Relaxed structures: TiWCu

The outermost plane of Cu on both faces of a (100) film of TiWCu was replaced by Ni, Ag or Pt. The film has 15 atoms in its cell. They relaxed, at the in-plane lattice that an earlier step gave it.

A (100) film of TiWCu, about 8 Å thick (on the ordered crystal's own axes), relaxed in PBEsol:
15
Lattice="3.13 0 0 0 8.7666 0 0 0 19.2599" pbc="T T F"
Ti 1.565 2.13 6.56
Cu 1.565 8.116 6.56
W 1.565 5.127 6.681
Cu 0 0.628 8.007
Ti 0 6.737 8.005
W 0 3.595 8.057
Ti 1.565 1.997 9.63
W 1.565 5.127 9.63
Cu 1.565 8.119 9.63
W 0 3.595 11.203
Cu 0 0.628 11.253
Ti 0 6.737 11.254
W 1.565 5.127 12.579
Ti 1.565 2.13 12.7
Cu 1.565 8.116 12.7

A (100) film of TiWCu, about 8 Å thick (on the ordered crystal's own axes), relaxed in r2SCAN:
15
Lattice="3.13 0 0 0 8.7666 0 0 0 19.2599" pbc="T T F"
Ti 1.565 2.155 6.51
Cu 1.565 8.131 6.519
W 1.565 5.078 6.589
Cu 0 0.632 7.967
W 0 3.607 8.049
Ti 0 6.736 7.977
Ti 1.565 1.979 9.63
W 1.565 5.144 9.63
Cu 1.565 8.111 9.63
W 0 3.607 11.211
Cu 0 0.632 11.293
Ti 0 6.736 11.283
Ti 1.565 2.155 12.749
W 1.565 5.078 12.671
Cu 1.565 8.131 12.741

A (100) film of TiWCu, about 8 Å thick (on the ordered crystal's own axes), with Ni for the outermost Cu, relaxed in PBEsol:
15
Lattice="3.13 0 0 0 8.7666 0 0 0 19.1394" pbc="T T F"
Ti 1.565 2.012 6.533
W 1.565 5.132 6.587
Ni 1.565 8.125 6.692
Ti 0 6.763 7.95
Cu 0 0.647 8.042
W 0 3.618 7.968
Ti 1.565 2.057 9.57
W 1.565 5.143 9.57
Cu 1.565 8.116 9.57
Cu 0 0.647 11.097
W 0 3.618 11.171
Ti 0 6.763 11.19
Ni 1.565 8.125 12.448
Ti 1.565 2.012 12.606
W 1.565 5.132 12.552

A (100) film of TiWCu, about 8 Å thick (on the ordered crystal's own axes), with Ni for the outermost Cu, relaxed in r2SCAN:
15
Lattice="3.13 0 0 0 8.7666 0 0 0 19.1394" pbc="T T F"
Ti 1.565 2.025 6.501
W 1.565 5.116 6.534
Ni 1.565 8.12 6.653
Ti 0 6.767 7.929
Cu 0 0.646 8.009
W 0 3.625 7.956
Ti 1.565 2.048 9.57
W 1.565 5.146 9.57
Cu 1.565 8.118 9.57
Cu 0 0.646 11.13
W 0 3.625 11.184
Ti 0 6.767 11.21
Ni 1.565 8.12 12.487
Ti 1.565 2.025 12.639
W 1.565 5.116 12.606

A (100) film of TiWCu, about 8 Å thick (on the ordered crystal's own axes), with Ag for the outermost Cu, spin-polarized, relaxed in PBEsol:
15
Lattice="3.13 0 0 0 8.7666 0 0 0 19.1394" pbc="T T F"
Ag 1.565 8.137 6.171
Ti 1.565 2.222 6.452
W 1.565 5.066 6.59
Cu 0 0.641 7.937
Ti 0 6.708 7.914
W 0 3.586 8.022
Ti 1.565 1.961 9.57
W 1.565 5.141 9.57
Cu 1.565 8.09 9.57
W 0 3.586 11.117
Cu 0 0.641 11.202
Ti 0 6.708 11.225
W 1.565 5.066 12.549
Ti 1.565 2.222 12.687
Ag 1.565 8.137 12.969

A (100) film of TiWCu, about 8 Å thick (on the ordered crystal's own axes), with Ag for the outermost Cu, spin-polarized, relaxed in r2SCAN (doubtful):
15
Lattice="3.13 0 0 0 8.7666 0 0 0 19.1394" pbc="T T F"
Ag 1.565 8.126 6.11
Ti 1.565 2.243 6.36
W 1.565 5.04 6.559
Cu 0 0.649 7.904
Ti 0 6.718 7.905
W 0 3.585 8.013
Ti 1.565 1.947 9.57
W 1.565 5.149 9.57
Cu 1.565 8.093 9.57
W 0 3.585 11.127
Cu 0 0.649 11.236
Ti 0 6.718 11.234
W 1.565 5.04 12.581
Ti 1.565 2.243 12.78
Ag 1.565 8.126 13.029

A (100) film of TiWCu, about 8 Å thick (on the ordered crystal's own axes), with Pt for the outermost Cu, relaxed in PBEsol:
15
Lattice="3.13 0 0 0 8.7666 0 0 0 19.1394" pbc="T T F"
Ti 1.565 2.06 6.482
Pt 1.565 8.157 6.483
W 1.565 5.081 6.555
Ti 0 6.736 7.919
W 0 3.608 7.975
Cu 0 0.673 8.073
Ti 1.565 2.054 9.57
W 1.565 5.142 9.57
Cu 1.565 8.086 9.57
Cu 0 0.673 11.066
W 0 3.608 11.164
Ti 0 6.736 11.22
W 1.565 5.081 12.584
Ti 1.565 2.06 12.658
Pt 1.565 8.157 12.656

A (100) film of TiWCu, about 8 Å thick (on the ordered crystal's own axes), with Pt for the outermost Cu, relaxed in r2SCAN:
15
Lattice="3.13 0 0 0 8.7666 0 0 0 19.1394" pbc="T T F"
Ti 1.565 2.088 6.449
Pt 1.565 8.167 6.434
W 1.565 5.045 6.495
Ti 0 6.738 7.885
Cu 0 0.669 8.046
W 0 3.613 7.97
Ti 1.565 2.038 9.57
W 1.565 5.152 9.57
Cu 1.565 8.079 9.57
Cu 0 0.669 11.093
W 0 3.613 11.17
Ti 0 6.738 11.254
W 1.565 5.045 12.644
Ti 1.565 2.088 12.69
Pt 1.565 8.167 12.706
